Relaxed structures: Ta5NbN6

One point defect at a time was put into Ta5NbN6: N vacancy (site 1 of 6); Nb-on-Ta antisite (site 4 of 5); C interstitial. The perfect cell has 24 atoms. Its lattice was held, and the atoms relaxed.

Ta5NbN6 (Pm), relaxed in r2SCAN:
{"group": "Pm", "cell": {"a": 5.208, "b": 2.908, "c": 9.02, "beta": 90.0}, "sites": [["N", "1a", 0.3024, 0, 0.3042], ["N", "1a", 0.303, 0, 0.6943], ["N", "1a", 0.3913, 0, 0.002], ["N", "1a", 0.8027, 0, 0.1959], ["N", "1a", 0.8092, 0, 0.8036], ["N", "1a", 0.8913, 0, 0.5], ["Nb", "1b", 0.5013, 0.5, 0.8334], ["Ta", "1a", 0.0008, 0, 0.0001], ["Ta", "1a", 0.4993, 0, 0.4999], ["Ta", "1b", 0.0015, 0.5, 0.6663], ["Ta", "1b", 0.4985, 0.5, 0.1671], ["Ta", "1b", 0.9987, 0.5, 0.3332]]}

Ta5NbN6 (Pm), relaxed in PBEsol:
{"group": "Pm", "cell": {"a": 5.184, "b": 2.893, "c": 8.979, "beta": 90.0}, "sites": [["N", "1a", 0.3022, 0, 0.3037], ["N", "1a", 0.3028, 0, 0.6952], ["N", "1a", 0.3925, 0, 0.0015], ["N", "1a", 0.8024, 0, 0.1964], ["N", "1a", 0.8075, 0, 0.8032], ["N", "1a", 0.8925, 0, 0.5], ["Nb", "1b", 0.501, 0.5, 0.8334], ["Ta", "1a", 0.0007, 0, 0.9999], ["Ta", "1a", 0.4995, 0, 0.5], ["Ta", "1b", 0.0012, 0.5, 0.6665], ["Ta", "1b", 0.4987, 0.5, 0.167], ["Ta", "1b", 0.9989, 0.5, 0.3332]]}

A neutral N vacancy (site 1 of 6) in Ta5NbN6 (Pm), 24-atom cell, relaxed in r2SCAN:
23
Lattice="0 -5.8163 0 5.2079 -2.9082 -0.0001 -0.0002 2.9082 9.0203" pbc="T T T"
Ta 0.016 -2.908 0.049
Ta 0.022 0 0.075
Nb 2.613 -4.369 1.478
Nb 2.613 -1.447 1.478
N 1.027 -2.908 1.816
N 3.626 -5.816 2.713
N 3.678 -2.908 2.724
Ta 5.198 -7.263 3.023
Ta 5.198 -4.369 3.023
Ta 2.588 -5.816 4.456
N 0.555 -2.908 4.529
Ta 2.599 -2.908 4.474
N 0.542 0 4.506
Ta 5.202 -4.362 6.028
Ta 5.202 -1.454 6.028
N 3.611 -5.816 6.249
N 3.609 -2.908 6.254
N 0.995 -2.908 7.297
N 1.011 0 7.274
Ta 2.603 -4.364 7.508
Ta 2.603 -1.453 7.508
N 3.175 -2.908 8.996
N 3.203 0 8.98

A neutral N vacancy (site 1 of 6) in Ta5NbN6 (Pm), 24-atom cell, relaxed in PBEsol:
23
Lattice="0 -5.7866 0 5.1843 -2.8933 0 -0.0001 2.8933 8.9795" pbc="T T T"
Ta 0.016 -2.893 0.049
Ta 0.028 0 0.085
Nb 2.606 -4.343 1.471
Nb 2.606 -1.444 1.471
N 1.032 -2.893 1.812
N 3.611 -5.787 2.693
N 3.662 -2.893 2.699
Ta 5.175 -7.226 3.006
Ta 5.175 -4.347 3.006
Ta 2.577 -5.787 4.435
Ta 2.586 -2.893 4.449
N 0.544 -2.893 4.509
N 0.534 0 4.485
Ta 5.177 -4.34 6
Ta 5.177 -1.447 6
N 3.596 -5.787 6.226
N 3.592 -2.893 6.229
N 1.008 0 7.237
N 0.992 -2.893 7.263
Ta 2.59 -4.341 7.477
Ta 2.59 -1.445 7.477
N 3.188 0 8.945
N 3.153 -2.893 8.961

A neutral Nb-on-Ta antisite (site 4 of 5) in Ta5NbN6 (Pm), 24-atom cell, relaxed in r2SCAN:
24
Lattice="0 -5.8163 0 5.2079 -2.9082 -0.0001 -0.0002 2.9082 9.0203" pbc="T T T"
Nb 2.588 -4.362 1.497
Nb 2.6 -1.454 1.506
N 0.996 -2.898 1.763
N 0.996 -0.011 1.763
N 3.616 -5.805 2.756
N 3.616 -2.919 2.756
Nb 5.197 -7.27 3.01
Ta 5.197 -4.362 3.01
Ta 2.605 -5.816 4.512
N 0.568 -2.899 4.519
Ta 2.605 -2.908 4.512
N 0.568 -0.009 4.519
Ta 0.008 -1.454 6.02
Ta 0.013 1.454 6.013
N 3.635 -5.818 6.276
N 3.635 -2.906 6.276
N 1.031 -2.909 7.254
N 1.031 0.001 7.254
Ta 2.614 -4.362 7.513
Ta 2.616 -1.454 7.512
N 3.172 -2.909 9.003
Ta 5.205 -2.905 9.019
N 3.172 0.001 9.003
Ta 5.205 -0.003 9.019

A neutral Nb-on-Ta antisite (site 4 of 5) in Ta5NbN6 (Pm), 24-atom cell, relaxed in PBEsol:
24
Lattice="0 -5.7866 0 5.1843 -2.8933 0 -0.0001 2.8933 8.9795" pbc="T T T"
Ta 5.182 -5.784 0
Ta 5.182 -2.896 0
Nb 2.578 -4.34 1.491
Nb 2.589 -1.447 1.499
N 1 -2.885 1.761
N 1 -0.008 1.761
N 3.604 -5.778 2.735
N 3.604 -2.902 2.735
Nb 5.176 -7.233 2.996
Ta 5.175 -4.34 2.995
Ta 2.593 -5.786 4.489
N 0.559 -2.886 4.496
Ta 2.593 -2.894 4.489
N 0.559 -0.007 4.496
Ta 0.007 -1.447 5.992
Ta 0.011 1.447 5.985
N 3.62 -5.788 6.252
N 3.62 -2.892 6.252
N 1.027 -2.894 7.217
N 1.027 0.001 7.217
Ta 2.601 -4.34 7.48
Ta 2.602 -1.447 7.479
N 3.151 -2.894 8.967
N 3.151 0.001 8.967

A neutral C interstitial in Ta5NbN6 (Pm), 24-atom cell, relaxed in r2SCAN:
25
Lattice="0 -5.8163 0 5.2079 -2.9082 -0.0001 -0.0002 2.9082 9.0203" pbc="T T T"
Ta 5.131 -8.658 0.023
Ta 5.129 -5.768 0.036
N 3.105 -5.746 0.021
N 3.106 -2.862 0.019
Nb 2.56 -4.305 1.548
Nb 2.565 -1.397 1.524
N 0.93 -5.708 1.736
N 0.943 -2.903 1.742
N 3.653 -2.886 2.749
N 3.658 -5.719 2.76
Ta 5.174 -7.223 3.045
Ta 5.163 -4.299 3.084
N 1.927 -1.4 3.405
Ta 2.57 -5.72 4.563
N 0.467 -2.898 4.627
Ta 2.582 -2.885 4.563
C 0.443 0.105 4.614
Ta 5.133 -4.294 6.073
Ta 5.137 -1.403 6.091
N 3.546 -2.855 6.363
N 3.549 0.064 6.354
N 0.97 -2.842 7.314
N 0.956 0.054 7.327
Ta 2.538 -4.303 7.572
Ta 2.537 -1.395 7.559

A neutral C interstitial in Ta5NbN6 (Pm), 24-atom cell, relaxed in PBEsol:
25
Lattice="0 -5.7866 0 5.1843 -2.8933 0 -0.0001 2.8933 8.9795" pbc="T T T"
Ta 5.108 -8.614 0.023
N 3.084 -5.715 0.026
Ta 5.106 -5.738 0.035
N 3.086 -2.847 0.024
Nb 2.546 -4.283 1.542
Nb 2.551 -1.39 1.513
N 0.931 -5.681 1.734
N 0.943 -2.884 1.74
N 3.633 -5.695 2.741
N 3.631 -2.866 2.73
Ta 5.148 -7.184 3.029
Ta 5.136 -4.278 3.062
N 1.921 -1.392 3.394
Ta 2.559 -5.687 4.547
Ta 2.574 -2.873 4.546
N 0.461 -2.879 4.6
C 0.434 0.099 4.587
Ta 5.113 -4.275 6.046
Ta 5.114 -1.395 6.065
N 3.538 -2.84 6.342
N 3.539 0.063 6.333
N 0.97 -2.829 7.274
N 0.957 0.054 7.285
Ta 2.528 -4.281 7.54
Ta 2.527 -1.388 7.527
